Relaxed structures: BiNbO4

In BiNbO4, a fraction x of the Bi atoms was replaced by Sb. Every composition used one cell of 12 atoms with 2 of these sites, and the atoms and the lattice relaxed.

BiNbO4 (Cmc21), relaxed in HISS (our DFT code):
{"group": "Cmc2_1", "cell": {"a": 3.882, "b": 15.056, "c": 5.637}, "sites": [["Bi", "4a", 0, 0.1937, 0.4944], ["Nb", "4a", 0, 0.4171, 0.5423], ["O", "4a", 0, 0.0941, 0.0828], ["O", "4a", 0, 0.3022, 0.7744], ["O", "4a", 0, 0.3225, 0.3087], ["O", "4a", 0, 0.4852, 0.8501]]}

BiNbO4 (Cmc21), relaxed in LDA (SIESTA):
{"group": "Cmc2_1", "cell": {"a": 3.897, "b": 14.708, "c": 5.511}, "sites": [["Bi", "4a", 0, 0.182, 0.996], ["Nb", "4a", 0, 0.4178, 0.9571], ["O", "4a", 0, 0.0911, 0.4264], ["O", "4a", 0, 0.2988, 0.7347], ["O", "4a", 0, 0.3289, 0.215], ["O", "4a", 0, 0.4699, 0.6181]]}

BiSbNb2O8 (Cm), unstable to distortion according to a learned potential, relaxed in PBEsol (our DFT code):
{"group": "Cm", "cell": {"a": 15.101, "b": 3.891, "c": 5.621, "beta": 91.46}, "sites": [["Bi", "2a", 0.1929, 0, 0.0057], ["Nb", "2a", 0.0817, 0.5, 0.4586], ["Nb", "2a", 0.4158, 0, 0.9547], ["O", "2a", 0.0187, 0.5, 0.1437], ["O", "2a", 0.0955, 0, 0.423], ["O", "2a", 0.1808, 0.5, 0.704], ["O", "2a", 0.1999, 0.5, 0.2391], ["O", "2a", 0.2994, 0, 0.7103], ["O", "2a", 0.3244, 0, 0.1845], ["O", "2a", 0.4039, 0.5, 0.9055], ["O", "2a", 0.4852, 0, 0.6482], ["Sb", "2a", 0.3016, 0.5, 0.5175]]}

BiSbNb2O8 (Cm), unstable to distortion according to a learned potential, relaxed in r2SCAN (our DFT code):
{"group": "Cm", "cell": {"a": 15.173, "b": 3.898, "c": 5.658, "beta": 91.91}, "sites": [["Bi", "2a", 0.1936, 0, 0.9983], ["Nb", "2a", 0.0814, 0.5, 0.4604], ["Nb", "2a", 0.4161, 0, 0.9536], ["O", "2a", 0.0168, 0.5, 0.1506], ["O", "2a", 0.0956, 0, 0.4332], ["O", "2a", 0.1833, 0.5, 0.7044], ["O", "2a", 0.1989, 0.5, 0.2413], ["O", "2a", 0.2994, 0, 0.7042], ["O", "2a", 0.3227, 0, 0.1727], ["O", "2a", 0.4048, 0.5, 0.907], ["O", "2a", 0.4875, 0, 0.6541], ["Sb", "2a", 0.3, 0.5, 0.5149]]}

BiSbNb2O8 (Cm), unstable to distortion according to a learned potential, relaxed in HISS (our DFT code):
{"group": "Cm", "cell": {"a": 14.84, "b": 3.894, "c": 5.743, "beta": 90.65}, "sites": [["Bi", "2a", 0.1761, 0, 0.0194], ["Nb", "2a", 0.0892, 0.5, 0.4664], ["Nb", "2a", 0.4112, 0, 0.9655], ["O", "2a", 0.0123, 0.5, 0.7137], ["O", "2a", 0.0966, 0, 0.405], ["O", "2a", 0.177, 0.5, 0.1924], ["O", "2a", 0.1971, 0.5, 0.6651], ["O", "2a", 0.308, 0, 0.1472], ["O", "2a", 0.3201, 0, 0.6842], ["O", "2a", 0.3982, 0.5, 0.8782], ["O", "2a", 0.4912, 0, 0.2073], ["Sb", "2a", 0.323, 0.5, 0.5502]]}

BiSbNb2O8 (Cm), unstable to distortion according to a learned potential, relaxed in LDA (SIESTA):
{"group": "Cm", "cell": {"a": 14.735, "b": 3.892, "c": 5.456, "beta": 90.58}, "sites": [["Bi", "2a", 0.1837, 0, 0.9914], ["Nb", "2a", 0.081, 0.5, 0.455], ["Nb", "2a", 0.4155, 0, 0.9595], ["O", "2a", 0.0307, 0.5, 0.1177], ["O", "2a", 0.0936, 0, 0.4313], ["O", "2a", 0.1774, 0.5, 0.71], ["O", "2a", 0.2025, 0.5, 0.2364], ["O", "2a", 0.2998, 0, 0.7223], ["O", "2a", 0.3253, 0, 0.2142], ["O", "2a", 0.4063, 0.5, 0.934], ["O", "2a", 0.474, 0, 0.6284], ["Sb", "2a", 0.3101, 0.5, 0.4947]]}

SbNbO4 (Cmc21), relaxed in HSE06 (our DFT code):
{"group": "Cmc2_1", "cell": {"a": 3.912, "b": 14.703, "c": 5.823}, "sites": [["Nb", "4a", 0, 0.4088, 0.9697], ["O", "4a", 0, 0.1018, 0.3844], ["O", "4a", 0, 0.3021, 0.1491], ["O", "4a", 0, 0.3234, 0.6837], ["O", "4a", 0, 0.4891, 0.207], ["Sb", "4a", 0, 0.1717, 0.0535]]}

SbNbO4 (Cmc21), relaxed in HISS (our DFT code):
{"group": "Cmc2_1", "cell": {"a": 3.899, "b": 14.606, "c": 5.771}, "sites": [["Nb", "4a", 0, 0.4085, 0.5291], ["O", "4a", 0, 0.1023, 0.115], ["O", "4a", 0, 0.3002, 0.3535], ["O", "4a", 0, 0.3252, 0.8194], ["O", "4a", 0, 0.488, 0.2877], ["Sb", "4a", 0, 0.1702, 0.448]]}
